Relaxed structures: Ti9NbZn2

One point defect at a time was put into Ti9NbZn2: Ti vacancy (site 1 of 4); Ti vacancy (site 2 of 4). The perfect cell has 24 atoms. Its lattice was held, and the atoms relaxed.

Ti9NbZn2 (P4/mmm), relaxed in r2SCAN:
{"group": "P4/mmm", "cell": {"a": 4.025, "c": 12.275}, "sites": [["Nb", "1c", 0.5, 0.5, 0], ["Ti", "1a", 0, 0, 0], ["Ti", "2e", 0, 0.5, 0.5], ["Ti", "2g", 0, 0, 0.3412], ["Ti", "4i", 0, 0.5, 0.1726], ["Zn", "2h", 0.5, 0.5, 0.3376]]}

Ti9NbZn2 (P4/mmm), relaxed in PBEsol:
{"group": "P4/mmm", "cell": {"a": 3.969, "c": 12.206}, "sites": [["Nb", "1c", 0.5, 0.5, 0], ["Ti", "1a", 0, 0, 0], ["Ti", "2e", 0, 0.5, 0.5], ["Ti", "2g", 0, 0, 0.3403], ["Ti", "4i", 0, 0.5, 0.1734], ["Zn", "2h", 0.5, 0.5, 0.3379]]}

A neutral Ti vacancy (site 1 of 4) in Ti9NbZn2 (P4/mmm), 24-atom cell, relaxed in r2SCAN:
{"group": "I4/mmm", "cell": {"a": 5.693, "c": 24.549}, "sites": [["Nb", "4c", 0, 0.5, 0], ["Ti", "2b", 0, 0, 0.5], ["Ti", "4e", 0, 0, 0.1696], ["Ti", "4e", 0, 0, 0.332], ["Ti", "8f", 0.25, 0.25, 0.25], ["Ti", "16m", 0.2477, 0.2477, 0.0844], ["Zn", "8g", 0, 0.5, 0.1677]]}

A neutral Ti vacancy (site 1 of 4) in Ti9NbZn2 (P4/mmm), 24-atom cell, relaxed in PBEsol:
{"group": "I4/mmm", "cell": {"a": 5.614, "c": 24.411}, "sites": [["Nb", "4c", 0, 0.5, 0], ["Ti", "2b", 0, 0, 0.5], ["Ti", "4e", 0, 0, 0.1691], ["Ti", "4e", 0, 0, 0.3323], ["Ti", "8f", 0.25, 0.25, 0.25], ["Ti", "16m", 0.2472, 0.2472, 0.0843], ["Zn", "8g", 0, 0.5, 0.1676]]}

A neutral Ti vacancy (site 2 of 4) in Ti9NbZn2 (P4/mmm), 24-atom cell, relaxed in r2SCAN:
{"group": "Fmmm", "cell": {"a": 8.051, "b": 8.051, "c": 24.549}, "sites": [["Nb", "8c", 0, 0.25, 0.25], ["Ti", "4b", 0, 0, 0.5], ["Ti", "8d", 0.25, 0, 0.25], ["Ti", "8e", 0.25, 0.25, 0], ["Ti", "8i", 0, 0, 0.1653], ["Ti", "8i", 0, 0, 0.336], ["Ti", "16j", 0.25, 0.25, 0.1604], ["Ti", "16n", 0.2496, 0, 0.0777], ["Zn", "16m", 0, 0.2482, 0.4194]]}

A neutral Ti vacancy (site 2 of 4) in Ti9NbZn2 (P4/mmm), 24-atom cell, relaxed in PBEsol:
{"group": "Fmmm", "cell": {"a": 7.939, "b": 7.939, "c": 24.411}, "sites": [["Nb", "8c", 0, 0.25, 0.25], ["Ti", "4b", 0, 0, 0.5], ["Ti", "8d", 0.25, 0, 0.25], ["Ti", "8e", 0.25, 0.25, 0], ["Ti", "8i", 0, 0, 0.1651], ["Ti", "8i", 0, 0, 0.336], ["Ti", "16j", 0.25, 0.25, 0.1601], ["Ti", "16n", 0.2482, 0, 0.0775], ["Zn", "16m", 0, 0.2486, 0.4196]]}
